Relaxed structures: Li2S

Hydrostatic pressure was applied to Li2S. The atoms and the lattice relaxed at each pressure.

Li2S (Fm-3m), relaxed in PBE+D2 (ABINIT):
{"group": "Fm-3m", "cell": {"a": 5.702}, "sites": [["Li", "8c", 0.25, 0.25, 0.25], ["S", "4a", 0, 0, 0]]}

Li2S (Fm-3m), relaxed in MS2 (GPAW):
{"group": "Fm-3m", "cell": {"a": 5.673}, "sites": [["Li", "8c", 0.25, 0.25, 0.25], ["S", "4a", 0, 0, 0]]}

Li2S (Fm-3m), at 1.5 GPa, relaxed in PBEsol (Quantum ESPRESSO):
{"group": "Fm-3m", "cell": {"a": 5.593}, "sites": [["Li", "8c", 0.25, 0.25, 0.25], ["S", "4a", 0, 0, 0]]}

Li2S (Fm-3m), at 1.5 GPa, relaxed in PBE+D2 (ABINIT):
{"group": "Fm-3m", "cell": {"a": 5.64}, "sites": [["Li", "8c", 0.25, 0.25, 0.25], ["S", "4a", 0, 0, 0]]}

Li2S (Fm-3m), at 1.5 GPa, relaxed in MS2 (GPAW):
{"group": "Fm-3m", "cell": {"a": 5.616}, "sites": [["Li", "8c", 0.25, 0.25, 0.25], ["S", "4a", 0, 0, 0]]}

Li2S (Fm-3m), at 3 GPa, relaxed in PBEsol (Quantum ESPRESSO):
{"group": "Fm-3m", "cell": {"a": 5.537}, "sites": [["Li", "8c", 0.25, 0.25, 0.25], ["S", "4a", 0, 0, 0]]}

Li2S (Fm-3m), at 3 GPa, relaxed in PBE+D2 (ABINIT):
{"group": "Fm-3m", "cell": {"a": 5.582}, "sites": [["Li", "8c", 0.25, 0.25, 0.25], ["S", "4a", 0, 0, 0]]}

Li2S (Fm-3m), at 3 GPa, relaxed in MS2 (GPAW):
{"group": "Fm-3m", "cell": {"a": 5.564}, "sites": [["Li", "8c", 0.25, 0.25, 0.25], ["S", "4a", 0, 0, 0]]}

Li2S (Fm-3m), at 6 GPa, relaxed in PBEsol (Quantum ESPRESSO):
{"group": "Fm-3m", "cell": {"a": 5.444}, "sites": [["Li", "8c", 0.25, 0.25, 0.25], ["S", "4a", 0, 0, 0]]}

Li2S (Fm-3m), at 6 GPa, relaxed in PBE+D2 (ABINIT):
{"group": "Fm-3m", "cell": {"a": 5.479}, "sites": [["Li", "8c", 0.25, 0.25, 0.25], ["S", "4a", 0, 0, 0]]}

Li2S (Fm-3m), at 6 GPa, relaxed in MS2 (GPAW):
{"group": "Fm-3m", "cell": {"a": 5.476}, "sites": [["Li", "8c", 0.25, 0.25, 0.25], ["S", "4a", 0, 0, 0]]}
